Tetragonal CeTi2Si2Sb from first principles

This crystal was built from CeTi2Ge2Sb (P4mm; itself made from CeTiGe by substitution) by replacing Ge by Si.

Method
PBE: plane-wave DFT (GPAW), gave the structure
MACE-MPA-0: machine-learned potential, relaxed for itself

Computing times, on virtual CPUs of a shared server
Method | k-points | One run
PBE (GPAW) | 10×10×5 | 3 min on 8 CPUs
MACE-MPA-0 | n/a | under 1 s on 1 CPU
One run is the wall time to compute the 6-atom cell from scratch, at fixed geometry with those k-points, plus any analysis of its bands, orbitals and charges, which differs between methods.

A machine-learned potential finds that this structure, once disturbed, distorts and gains at least 75 meV per atom. The density of states is a broadened average over interpolated bands, and can be 20% or more from the value at the Fermi level itself. Bulk CeTi2Si2Sb was computed with parallel spins. At its relaxed geometry under PBE, one antiparallel start ends within 15 meV per magnetic atom, so the true order is left open.

Structure
The crystal is tetragonal (P4mm). Its primitive cell in fractional coordinates:
a, b, c = 3.992, 3.992, 7.76 Å; α, β, γ = 90°, 90°, 90°
Ti 0.5 0 0.0102
Ti 0 0.5 0.0102
Si 0.5 0.5 0.2469
Si 0 0 0.7893
Sb 0 0 0.306
Ce 0.5 0.5 0.6376

Properties
Method | Formation energy (eV/atom) | Spin moment per atom (μB) | Volume per atom (Å³) | Density of states at E_F (states/eV per atom)
PBE | −0.414 | 0.14 | 20.61 | 1.83
MACE-MPA-0 | −0.433 | n/a | 20.43 | n/a

It has no band gap in PBE, and the states at the Fermi level are mainly Ce f and Ti d. Local-orbital PBE in the program CP2K has no result, as it didn't converge within the allowed steps.

Stability
At 0 K, MACE-MPA-0 finds it unstable against strain.